Relaxed structures: Pt2CuZn

The crystal structure of Pt2CuZn was changed from I4/mmm to Fm-3m, Cmmm or Pmmm. The composition was held, and the atoms and the lattice relaxed within each structure's symmetry.

Pt2CuZn (I4/mmm), relaxed in PBEsol (VASP):
{"group": "I4/mmm", "cell": {"a": 3.953, "c": 6.968}, "sites": [["Cu", "2a", 0, 0, 0], ["Pt", "4d", 0, 0.5, 0.25], ["Zn", "2b", 0, 0, 0.5]]}

Pt2CuZn (I4/mmm), relaxed in WC (Quantum ESPRESSO):
{"group": "I4/mmm", "cell": {"a": 3.963, "c": 6.944}, "sites": [["Cu", "2a", 0, 0, 0], ["Pt", "4d", 0, 0.5, 0.25], ["Zn", "2b", 0, 0, 0.5]]}

Pt2CuZn (I4/mmm), relaxed in r2SCAN (GPAW):
{"group": "I4/mmm", "cell": {"a": 3.994, "c": 6.966}, "sites": [["Cu", "2a", 0, 0, 0], ["Pt", "4d", 0, 0.5, 0.25], ["Zn", "2b", 0, 0, 0.5]]}

Pt2CuZn (I4/mmm), relaxed in TM (VASP):
{"group": "I4/mmm", "cell": {"a": 3.96, "c": 6.937}, "sites": [["Cu", "2a", 0, 0, 0], ["Pt", "4d", 0, 0.5, 0.25], ["Zn", "2b", 0, 0, 0.5]]}

Pt2CuZn (Fm-3m), relaxed in PBEsol (VASP):
{"group": "Fm-3m", "cell": {"a": 6.003}, "sites": [["Cu", "4a", 0, 0, 0], ["Pt", "8c", 0.25, 0.25, 0.25], ["Zn", "4b", 0, 0, 0.5]]}

Pt2CuZn (Fm-3m), relaxed in TM (VASP):
{"group": "Fm-3m", "cell": {"a": 6.001}, "sites": [["Cu", "4a", 0, 0, 0], ["Pt", "8c", 0.25, 0.25, 0.25], ["Zn", "4b", 0, 0, 0.5]]}

Pt2CuZn (Cmmm), relaxed in PBEsol (VASP):
{"group": "Cmmm", "cell": {"a": 5.596, "b": 6.912, "c": 2.812}, "sites": [["Cu", "2c", 0, 0.5, 0.5], ["Pt", "4e", 0.25, 0.25, 0], ["Zn", "2d", 0, 0, 0.5]]}

Pt2CuZn (Cmmm), relaxed in TM (VASP):
{"group": "Cmmm", "cell": {"a": 5.601, "b": 6.894, "c": 2.814}, "sites": [["Cu", "2c", 0, 0.5, 0.5], ["Pt", "4e", 0.25, 0.25, 0], ["Zn", "2d", 0, 0, 0.5]]}

Pt2CuZn (Pmmm), relaxed in PBEsol (VASP):
{"group": "Pmmm", "cell": {"a": 2.798, "b": 3.483, "c": 5.586}, "sites": [["Cu", "1f", 0.5, 0.5, 0], ["Pt", "2q", 0, 0, 0.2476], ["Zn", "1h", 0.5, 0.5, 0.5]]}

Pt2CuZn (Pmmm), relaxed in WC (Quantum ESPRESSO):
{"group": "Pmmm", "cell": {"a": 2.805, "b": 3.472, "c": 5.6}, "sites": [["Cu", "1f", 0.5, 0.5, 0], ["Pt", "2q", 0, 0, 0.2478], ["Zn", "1h", 0.5, 0.5, 0.5]]}

Pt2CuZn (Pmmm), relaxed in r2SCAN (GPAW):
{"group": "Pmmm", "cell": {"a": 2.829, "b": 3.477, "c": 5.648}, "sites": [["Cu", "1f", 0.5, 0.5, 0], ["Pt", "2q", 0, 0, 0.2483], ["Zn", "1h", 0.5, 0.5, 0.5]]}

Pt2CuZn (Pmmm), relaxed in TM (VASP):
{"group": "Pmmm", "cell": {"a": 2.801, "b": 3.47, "c": 5.597}, "sites": [["Cu", "1f", 0.5, 0.5, 0], ["Pt", "2q", 0, 0, 0.2478], ["Zn", "1h", 0.5, 0.5, 0.5]]}
